Relaxed structures: AuSbSSe

In AuSbSSe at 1 GPa, every Sb atom was replaced by As or La. Each began in the structure of AuSbSSe, and the atoms and the lattice relaxed at 1 GPa within its symmetry.

AuSbSSe (Amm2), at 1 GPa, relaxed in PBEsol (GPAW):
{"group": "Amm2", "cell": {"a": 3.819, "b": 3.771, "c": 11.706}, "sites": [["Au", "2b", 0.5, 0, 0.8713], ["S", "2b", 0.5, 0, 0.6574], ["Sb", "2a", 0, 0, 0.0787], ["Se", "2a", 0, 0, 0.3927]]}

AuSbSSe (Amm2), at 1 GPa, relaxed in LDA (VASP):
{"group": "Amm2", "cell": {"a": 3.776, "b": 3.771, "c": 11.566}, "sites": [["Au", "2b", 0.5, 0, 0.8726], ["S", "2b", 0.5, 0, 0.6589], ["Sb", "2a", 0, 0, 0.0789], ["Se", "2a", 0, 0, 0.3896]]}

AuAsSSe (Amm2), at 1 GPa, relaxed in PBEsol (GPAW) (doubtful):
{"group": "Amm2", "cell": {"a": 3.76, "b": 3.47, "c": 12.137}, "sites": [["As", "2a", 0, 0, 0.0852], ["Au", "2b", 0.5, 0, 0.8474], ["S", "2b", 0.5, 0, 0.6486], ["Se", "2a", 0, 0, 0.4188]]}

AuAsSSe (Amm2), at 1 GPa, relaxed in LDA (VASP):
{"group": "Amm2", "cell": {"a": 3.729, "b": 3.465, "c": 11.945}, "sites": [["As", "2a", 0, 0, 0.0852], ["Au", "2b", 0.5, 0, 0.8501], ["S", "2b", 0.5, 0, 0.6496], ["Se", "2a", 0, 0, 0.4152]]}

AuLaSSe (Amm2), at 1 GPa, relaxed in PBEsol (GPAW):
{"group": "Amm2", "cell": {"a": 3.925, "b": 3.888, "c": 11.666}, "sites": [["Au", "2b", 0.5, 0, 0.8719], ["La", "2a", 0, 0, 0.0927], ["S", "2b", 0.5, 0, 0.651], ["Se", "2a", 0, 0, 0.3844]]}

AuLaSSe (Amm2), at 1 GPa, relaxed in LDA (VASP):
{"group": "Amm2", "cell": {"a": 3.886, "b": 3.865, "c": 11.547}, "sites": [["Au", "2b", 0.5, 0, 0.8718], ["La", "2a", 0, 0, 0.0926], ["S", "2b", 0.5, 0, 0.6519], ["Se", "2a", 0, 0, 0.3837]]}
